Relaxed structures: Ca4As2O

Films of Ca4As2O with (100) faces were cut to different thicknesses. Each has the bulk's composition, and bare surfaces. Indices refer to the conventional cell of the ordered crystal (I4/mmm). The in-plane lattice was held at the bulk's, and all atoms relaxed.

The (100) surface of Ca4As2O (I4/mmm), 4.5 Å film, relaxed in PBEsol:
14
Lattice="15.2656 0 0 0 4.4994 0 0 0 15.25" pbc="T T F"
Ca 7.633 0 6.298
Ca 0 0 6.547
O 0 2.25 6.573
As 5.543 2.25 6.722
As 9.722 2.25 6.722
Ca 2.596 2.25 6.867
Ca 12.669 2.25 6.867
Ca 5.036 0 8.383
Ca 10.229 0 8.383
As 2.089 0 8.528
As 13.176 0 8.528
O 7.633 0 8.677
Ca 7.633 2.25 8.703
Ca 0 2.25 8.952

The (100) surface of Ca4As2O (I4/mmm), 6.7 Å film, relaxed in PBEsol:
21
Lattice="15.2656 0 0 0 4.4994 0 0 0 17.4999" pbc="T T F"
Ca 7.633 0 6.275
Ca 0 0 6.377
O 0 2.25 6.479
As 5.572 2.25 6.614
As 9.694 2.25 6.614
Ca 2.84 2.25 6.849
Ca 12.426 2.25 6.849
As 2.063 0 8.75
Ca 5.264 0 8.75
O 7.633 0 8.75
Ca 10.002 0 8.75
As 13.203 0 8.75
Ca 0 2.25 8.75
Ca 7.633 2.25 8.75
Ca 2.84 2.25 10.651
Ca 12.426 2.25 10.651
As 5.572 2.25 10.886
As 9.694 2.25 10.886
O 0 2.25 11.021
Ca 0 0 11.123
Ca 7.633 0 11.225

The (100) surface of Ca4As2O (I4/mmm), 9.0 Å film, relaxed in PBEsol:
28
Lattice="15.2656 0 0 0 4.4994 0 0 0 19.7499" pbc="T T F"
Ca 7.633 0 6.35
Ca 0 0 6.378
O 0 2.25 6.364
Ca 2.782 2.25 6.85
As 5.555 2.25 6.769
As 9.71 2.25 6.769
Ca 12.484 2.25 6.85
As 2.067 0 8.567
As 13.199 0 8.567
Ca 5.126 0 8.694
Ca 10.139 0 8.694
Ca 0 2.25 8.68
Ca 7.633 2.25 8.745
O 7.633 0 8.815
O 0 2.25 10.935
Ca 0 0 11.005
Ca 7.633 0 11.07
Ca 2.507 2.25 11.056
Ca 12.759 2.25 11.056
As 5.566 2.25 11.183
As 9.7 2.25 11.183
Ca 4.851 0 12.9
Ca 10.414 0 12.9
As 2.077 0 12.981
As 13.188 0 12.981
O 7.633 0 13.386
Ca 0 2.25 13.4
Ca 7.633 2.25 13.372

The (100) surface of Ca4As2O (I4/mmm), 11.2 Å film, relaxed in PBEsol:
35
Lattice="15.2656 0 0 0 4.4994 0 0 0 21.9998" pbc="T T F"
Ca 7.633 0 6.256
Ca 0 0 6.453
O 0 2.25 6.457
As 5.547 2.25 6.649
As 9.718 2.25 6.649
Ca 2.835 2.25 6.93
Ca 12.43 2.25 6.93
As 2.069 0 8.722
Ca 5.2 0 8.699
O 7.633 0 8.697
Ca 10.066 0 8.699
As 13.196 0 8.722
Ca 0 2.25 8.734
Ca 7.633 2.25 8.672
Ca 0 0 11
Ca 7.633 0 11
O 0 2.25 11
Ca 2.717 2.25 11
As 5.554 2.25 11
As 9.711 2.25 11
Ca 12.548 2.25 11
As 2.069 0 13.277
Ca 5.2 0 13.301
O 7.633 0 13.303
Ca 10.066 0 13.301
As 13.196 0 13.277
Ca 0 2.25 13.266
Ca 7.633 2.25 13.328
Ca 2.835 2.25 15.07
Ca 12.43 2.25 15.07
As 5.547 2.25 15.351
As 9.718 2.25 15.351
Ca 0 0 15.547
O 0 2.25 15.542
Ca 7.633 0 15.744
